Relaxed structures: BaPtGe3

In BaPtGe3, one Pt atom in 5 was replaced by Fe, Cu or Pd. All runs used one cell of 25 atoms, in which the atoms and the lattice relaxed.

BaPtGe3 (I4mm), relaxed in r2SCAN+rVV10 (our DFT code):
{"group": "I4mm", "cell": {"a": 4.574, "c": 10.213}, "sites": [["Ba", "2a", 0, 0, 0.9999], ["Ge", "2a", 0, 0, 0.601], ["Ge", "4b", 0, 0.5, 0.2459], ["Pt", "2a", 0, 0, 0.3517]]}

BaPtGe3 (I4mm), relaxed in HSE06 (our DFT code):
{"group": "I4mm", "cell": {"a": 4.568, "c": 10.289}, "sites": [["Ba", "2a", 0, 0, 0.0008], ["Ge", "2a", 0, 0, 0.5998], ["Ge", "4b", 0, 0.5, 0.2459], ["Pt", "2a", 0, 0, 0.3519]]}

BaPtGe3 (I4mm), relaxed in HSE03 (our DFT code):
{"group": "I4mm", "cell": {"a": 4.576, "c": 10.292}, "sites": [["Ba", "2a", 0, 0, 0.0006], ["Ge", "2a", 0, 0, 0.6], ["Ge", "4b", 0, 0.5, 0.2459], ["Pt", "2a", 0, 0, 0.3518]]}

BaPtGe3 (I4mm), relaxed in optB88-vdW (CP2K):
{"group": "I4mm", "cell": {"a": 4.702, "c": 10.451}, "sites": [["Ba", "2a", 0, 0, 0.9991], ["Ge", "2a", 0, 0, 0.5992], ["Ge", "4b", 0, 0.5, 0.2471], ["Pt", "2a", 0, 0, 0.3519]]}

Fe substituting for Pt in BaPtGe3 (I4mm), 1 in 5, relaxed in r2SCAN (our DFT code):
{"group": "I4", "cell": {"a": 10.2, "c": 10.263}, "sites": [["Ba", "2a", 0, 0, 0.2038], ["Ba", "8c", 0.102, 0.6971, 0.6979], ["Fe", "2a", 0, 0, 0.8474], ["Ge", "2a", 0, 0, 0.6175], ["Ge", "4b", 0, 0.5, 0.4535], ["Ge", "8c", 0.0941, 0.1884, 0.9468], ["Ge", "8c", 0.0997, 0.201, 0.457], ["Ge", "8c", 0.1012, 0.7004, 0.0995], ["Pt", "8c", 0.1021, 0.7, 0.3495]]}

Fe substituting for Pt in BaPtGe3 (I4mm), 1 in 5, relaxed in PBEsol (our DFT code):
{"group": "I4", "cell": {"a": 10.098, "c": 10.188}, "sites": [["Ba", "2a", 0, 0, 0.202], ["Ba", "8c", 0.102, 0.6974, 0.6976], ["Fe", "2a", 0, 0, 0.8476], ["Ge", "2a", 0, 0, 0.6189], ["Ge", "4b", 0, 0.5, 0.454], ["Ge", "8c", 0.0943, 0.189, 0.9466], ["Ge", "8c", 0.0991, 0.2001, 0.4573], ["Ge", "8c", 0.1009, 0.7005, 0.1007], ["Pt", "8c", 0.1023, 0.6999, 0.3483]]}

Fe substituting for Pt in BaPtGe3 (I4mm), 1 in 5, relaxed in r2SCAN+rVV10 (our DFT code):
{"group": "I4", "cell": {"a": 10.153, "c": 10.218}, "sites": [["Ba", "2a", 0, 0, 0.2035], ["Ba", "8c", 0.102, 0.6971, 0.6981], ["Fe", "2a", 0, 0, 0.8474], ["Ge", "2a", 0, 0, 0.6176], ["Ge", "4b", 0, 0.5, 0.4536], ["Ge", "8c", 0.0943, 0.1886, 0.9469], ["Ge", "8c", 0.0993, 0.2004, 0.4572], ["Ge", "8c", 0.1012, 0.7004, 0.0995], ["Pt", "8c", 0.1021, 0.7001, 0.349]]}

Fe substituting for Pt in BaPtGe3 (I4mm), 1 in 5, relaxed in HSE06 (our DFT code):
{"group": "I4", "cell": {"a": 10.141, "c": 10.278}, "sites": [["Ba", "2a", 0, 0, 0.2021], ["Ba", "8c", 0.1014, 0.6972, 0.6969], ["Fe", "2a", 0, 0, 0.8482], ["Ge", "2a", 0, 0, 0.6227], ["Ge", "4b", 0, 0.5, 0.4533], ["Ge", "8c", 0.0943, 0.1887, 0.9463], ["Ge", "8c", 0.0995, 0.2004, 0.4569], ["Ge", "8c", 0.1014, 0.7013, 0.1004], ["Pt", "8c", 0.1016, 0.7002, 0.3491]]}

Cu substituting for Pt in BaPtGe3 (I4mm), 1 in 5, relaxed in r2SCAN (our DFT code):
{"group": "I4", "cell": {"a": 10.272, "c": 10.23}, "sites": [["Ba", "2a", 0, 0, 0.8016], ["Ba", "8c", 0.0999, 0.7009, 0.3008], ["Cu", "2a", 0, 0, 0.4469], ["Ge", "2a", 0, 0, 0.1947], ["Ge", "4b", 0, 0.5, 0.0537], ["Ge", "8c", 0.0986, 0.7001, 0.699], ["Ge", "8c", 0.0998, 0.1989, 0.5537], ["Ge", "8c", 0.1004, 0.2005, 0.054], ["Pt", "8c", 0.1002, 0.7, 0.9494]]}

Cu substituting for Pt in BaPtGe3 (I4mm), 1 in 5, relaxed in PBEsol (our DFT code):
{"group": "I4", "cell": {"a": 10.175, "c": 10.139}, "sites": [["Ba", "2a", 0, 0, 0.8011], ["Ba", "8c", 0.1, 0.7006, 0.3002], ["Cu", "2a", 0, 0, 0.4452], ["Ge", "2a", 0, 0, 0.1979], ["Ge", "4b", 0, 0.5, 0.054], ["Ge", "8c", 0.0987, 0.7001, 0.6999], ["Ge", "8c", 0.0994, 0.198, 0.5533], ["Ge", "8c", 0.1002, 0.2006, 0.0548], ["Pt", "8c", 0.1005, 0.7001, 0.9484]]}

Cu substituting for Pt in BaPtGe3 (I4mm), 1 in 5, relaxed in r2SCAN+rVV10 (our DFT code):
{"group": "I4", "cell": {"a": 10.225, "c": 10.178}, "sites": [["Ba", "2a", 0, 0, 0.8016], ["Ba", "8c", 0.1, 0.7008, 0.3009], ["Cu", "2a", 0, 0, 0.4463], ["Ge", "2a", 0, 0, 0.1958], ["Ge", "4b", 0, 0.5, 0.0539], ["Ge", "8c", 0.0986, 0.7, 0.699], ["Ge", "8c", 0.0997, 0.1985, 0.5536], ["Ge", "8c", 0.1003, 0.2005, 0.0543], ["Pt", "8c", 0.1003, 0.7, 0.949]]}

Cu substituting for Pt in BaPtGe3 (I4mm), 1 in 5, relaxed in HSE06 (our DFT code):
{"group": "I4", "cell": {"a": 10.224, "c": 10.266}, "sites": [["Ba", "2a", 0, 0, 0.2008], ["Ba", "8c", 0.0996, 0.7012, 0.7002], ["Cu", "2a", 0, 0, 0.8447], ["Ge", "2a", 0, 0, 0.5935], ["Ge", "4b", 0, 0.5, 0.4537], ["Ge", "8c", 0.0981, 0.6997, 0.1005], ["Ge", "8c", 0.1005, 0.1999, 0.9547], ["Ge", "8c", 0.1007, 0.2009, 0.4538], ["Pt", "8c", 0.1001, 0.7, 0.3489]]}

Pd substituting for Pt in BaPtGe3 (I4mm), 1 in 5, relaxed in r2SCAN (our DFT code):
{"group": "I4", "cell": {"a": 10.273, "c": 10.281}, "sites": [["Ba", "2a", 0, 0, 0.2], ["Ba", "8c", 0.0998, 0.7006, 0.7006], ["Ge", "2a", 0, 0, 0.5939], ["Ge", "4b", 0, 0.5, 0.4544], ["Ge", "8c", 0.0994, 0.7, 0.0993], ["Ge", "8c", 0.1002, 0.2, 0.4532], ["Ge", "8c", 0.1003, 0.2008, 0.9548], ["Pd", "2a", 0, 0, 0.8482], ["Pt", "8c", 0.0998, 0.6996, 0.3489]]}

Pd substituting for Pt in BaPtGe3 (I4mm), 1 in 5, relaxed in PBEsol (our DFT code):
{"group": "I4", "cell": {"a": 10.176, "c": 10.196}, "sites": [["Ba", "2a", 0, 0, 0.1997], ["Ba", "8c", 0.1, 0.7003, 0.6999], ["Ge", "2a", 0, 0, 0.5967], ["Ge", "4b", 0, 0.5, 0.4547], ["Ge", "8c", 0.0996, 0.7, 0.1003], ["Ge", "8c", 0.1, 0.2001, 0.9546], ["Ge", "8c", 0.1002, 0.2, 0.4539], ["Pd", "2a", 0, 0, 0.8467], ["Pt", "8c", 0.1, 0.6997, 0.3478]]}

Pd substituting for Pt in BaPtGe3 (I4mm), 1 in 5, relaxed in r2SCAN+rVV10 (our DFT code):
{"group": "I4", "cell": {"a": 10.227, "c": 10.229}, "sites": [["Ba", "2a", 0, 0, 0.2], ["Ba", "8c", 0.0999, 0.7006, 0.7007], ["Ge", "2a", 0, 0, 0.5946], ["Ge", "4b", 0, 0.5, 0.4545], ["Ge", "8c", 0.0994, 0.7, 0.0994], ["Ge", "8c", 0.1002, 0.2, 0.4535], ["Ge", "8c", 0.1003, 0.2006, 0.9548], ["Pd", "2a", 0, 0, 0.8477], ["Pt", "8c", 0.0999, 0.6997, 0.3485]]}

Pd substituting for Pt in BaPtGe3 (I4mm), 1 in 5, relaxed in HSE06 (our DFT code):
{"group": "I4", "cell": {"a": 10.211, "c": 10.32}, "sites": [["Ba", "2a", 0, 0, 0.1991], ["Ba", "8c", 0.0998, 0.7007, 0.6996], ["Ge", "2a", 0, 0, 0.5953], ["Ge", "4b", 0, 0.5, 0.4545], ["Ge", "8c", 0.0992, 0.6999, 0.1009], ["Ge", "8c", 0.1002, 0.2001, 0.4533], ["Ge", "8c", 0.1003, 0.2007, 0.955], ["Pd", "2a", 0, 0, 0.8476], ["Pt", "8c", 0.0999, 0.6996, 0.3482]]}

Pd substituting for Pt in BaPtGe3 (I4mm), 1 in 5, relaxed in HSE03 (our DFT code):
{"group": "I4", "cell": {"a": 10.23, "c": 10.321}, "sites": [["Ba", "2a", 0, 0, 0.1993], ["Ba", "8c", 0.0998, 0.7007, 0.6998], ["Ge", "2a", 0, 0, 0.5951], ["Ge", "4b", 0, 0.5, 0.4545], ["Ge", "8c", 0.0993, 0.7, 0.1007], ["Ge", "8c", 0.1002, 0.2001, 0.4532], ["Ge", "8c", 0.1003, 0.2007, 0.9549], ["Pd", "2a", 0, 0, 0.8476], ["Pt", "8c", 0.0999, 0.6996, 0.3483]]}

Pd substituting for Pt in BaPtGe3 (I4mm), 1 in 5, relaxed in optB88-vdW (CP2K):
{"group": "I4", "cell": {"a": 10.514, "c": 10.47}, "sites": [["Ba", "2a", 0, 0, 0.8008], ["Ba", "8c", 0.1, 0.7002, 0.3012], ["Ge", "2a", 0, 0, 0.1966], ["Ge", "4b", 0, 0.5, 0.0534], ["Ge", "8c", 0.0995, 0.7001, 0.7014], ["Ge", "8c", 0.1002, 0.1997, 0.0525], ["Ge", "8c", 0.1003, 0.2008, 0.5533], ["Pd", "2a", 0, 0, 0.447], ["Pt", "8c", 0.0996, 0.6997, 0.9484]]}
